Monoclinic Pd2Te2SeS from first principles

The starting structure is that of PdSeS (P2_12_12_1), with half of the Se replaced by Te and half of the S replaced by Te in one ordered arrangement.

Method
Our DFT code relaxed the cell in PBEsol, with our DFT code's soft PAW datasets, plane waves to 420 eV, Gaussian smearing of 0.1 eV.

Computing times, on virtual CPUs of a shared AMD EPYC server
Method | k-points | One run
PBEsol (our DFT code) | 5×4×5 | 2 min on 1 CPU
r2SCAN (VASP) | 5×4×5 | not given
HSE06 (VASP) | 3×2×3 | not given
One run is the wall time to compute the 12-atom cell from scratch, at fixed geometry with those k-points, plus any analysis of its bands, orbitals and charges, which differs between methods.

PBEsol: This metal's phonons change too much with the k-mesh or smearing to give. The formation energy's elemental references include the S8 molecule. The density of states is a broadened average over interpolated bands, and can be 20% or more from the value at the Fermi level itself.

Structure
The crystal is monoclinic (P21). Its primitive cell in fractional coordinates:
a, b, c = 6.021, 7.297, 6.056 Å; α, β, γ = 90°, 91.23°, 90°
S 0.8692 0.0723 0.3805
S 0.1308 0.5723 0.6195
Se 0.6357 0.9172 0.6128
Se 0.3643 0.4172 0.3872
Pd 0.2482 0.5007 0.9952
Pd 0.7545 0.5086 0.5062
Pd 0.2455 0.0086 0.4938
Pd 0.7518 0.0007 0.0048
Te 0.3652 0.8699 0.119
Te 0.6348 0.3699 0.881
Te 0.1325 0.1313 0.8772
Te 0.8675 0.6313 0.1228

Properties
Method | Formation energy (eV/atom) | Volume per atom (Å³) | Density of states within 0.4 eV of E_F (states/eV per atom)
PBEsol | −0.224 | 22.17 | 0.43

It has no band gap in PBEsol, and the states at the Fermi level are mainly Te p and Pd d. The machine-learned potential PET-OMat-S has no result, as it relaxes the parent to another structure.

Stability
At 0 K, PBEsol finds a vibration that is very soft or unstable.